Relaxed structures: Sr2AlO4

Films of Sr2AlO4 with (001) faces were cut to different thicknesses. Each has the bulk's composition, and bare surfaces. Indices refer to the conventional cell of the ordered crystal (I4/mmm). The in-plane lattice was held at the bulk's, and all atoms relaxed.

Sr2AlO4 (I4/mmm), relaxed in PBEsol:
{"group": "I4/mmm", "cell": {"a": 3.771, "c": 12.448}, "sites": [["Al", "2a", 0, 0, 0], ["O", "4c", 0, 0.5, 0], ["O", "4e", 0, 0, 0.1566], ["Sr", "4e", 0, 0, 0.3564]]}

The (001) surface of Sr2AlO4 (I4/mmm), 6.2 Å film, relaxed in r2SCAN:
7
Lattice="3.7853 0 0 0 3.7853 0 0 0 16.8973" pbc="T T F"
O 1.893 1.893 6.525
Sr 0 0 6.683
O 1.893 0 8.449
O 0 1.893 8.449
Al 1.893 1.893 8.449
Sr 0 0 10.214
O 1.893 1.893 10.372

The (001) surface of Sr2AlO4 (I4/mmm), 6.2 Å film, relaxed in PBEsol:
7
Lattice="3.7707 0 0 0 3.7707 0 0 0 16.8973" pbc="T T F"
O 1.885 1.885 6.521
Sr 0 0 6.697
O 1.885 0 8.449
O 0 1.885 8.449
Al 1.885 1.885 8.449
Sr 0 0 10.201
O 1.885 1.885 10.376

The (001) surface of Sr2AlO4 (I4/mmm), 12.4 Å film, relaxed in r2SCAN:
14
Lattice="3.7853 0 0 0 3.7853 0 0 0 23.1204" pbc="T T F"
O 1.893 1.893 6.508
Sr 0 0 6.669
O 1.893 0 8.426
O 0 1.893 8.426
Al 1.893 1.893 8.437
Sr 0 0 10.228
O 1.893 1.893 10.373
O 0 0 12.747
Sr 1.893 1.893 12.892
Al 0 0 14.683
O 1.893 0 14.694
O 0 1.893 14.694
Sr 1.893 1.893 16.451
O 0 0 16.613

The (001) surface of Sr2AlO4 (I4/mmm), 12.4 Å film, relaxed in PBEsol:
14
Lattice="3.7707 0 0 0 3.7707 0 0 0 23.1204" pbc="T T F"
O 1.885 1.885 6.521
Sr 0 0 6.701
O 1.885 0 8.444
O 0 1.885 8.444
Al 1.885 1.885 8.455
Sr 0 0 10.237
O 1.885 1.885 10.395
O 0 0 12.725
Sr 1.885 1.885 12.883
Al 0 0 14.665
O 1.885 0 14.676
O 0 1.885 14.676
Sr 1.885 1.885 16.419
O 0 0 16.599

The (001) surface of Sr2AlO4 (I4/mmm), 18.7 Å film, relaxed in r2SCAN:
21
Lattice="3.7853 0 0 0 3.7853 0 0 0 29.3436" pbc="T T F"
O 1.893 1.893 6.488
Sr 0 0 6.65
O 1.893 0 8.406
O 0 1.893 8.406
Al 1.893 1.893 8.417
Sr 0 0 10.211
O 1.893 1.893 10.352
O 0 0 12.724
Sr 1.893 1.893 12.875
Al 0 0 14.672
O 1.893 0 14.672
O 0 1.893 14.672
Sr 1.893 1.893 16.469
O 0 0 16.619
O 1.893 1.893 18.992
Sr 0 0 19.133
O 1.893 0 20.938
O 0 1.893 20.938
Al 1.893 1.893 20.927
Sr 0 0 22.694
O 1.893 1.893 22.856

The (001) surface of Sr2AlO4 (I4/mmm), 18.7 Å film, relaxed in PBEsol:
21
Lattice="3.7707 0 0 0 3.7707 0 0 0 29.3436" pbc="T T F"
O 1.885 1.885 6.522
Sr 0 0 6.701
O 1.885 0 8.443
O 0 1.885 8.443
Al 1.885 1.885 8.454
Sr 0 0 10.239
O 1.885 1.885 10.393
O 0 0 12.721
Sr 1.885 1.885 12.885
Al 0 0 14.672
O 1.885 0 14.672
O 0 1.885 14.672
Sr 1.885 1.885 16.459
O 0 0 16.623
O 1.885 1.885 18.95
Sr 0 0 19.105
O 1.885 0 20.9
O 0 1.885 20.9
Al 1.885 1.885 20.889
Sr 0 0 22.642
O 1.885 1.885 22.822
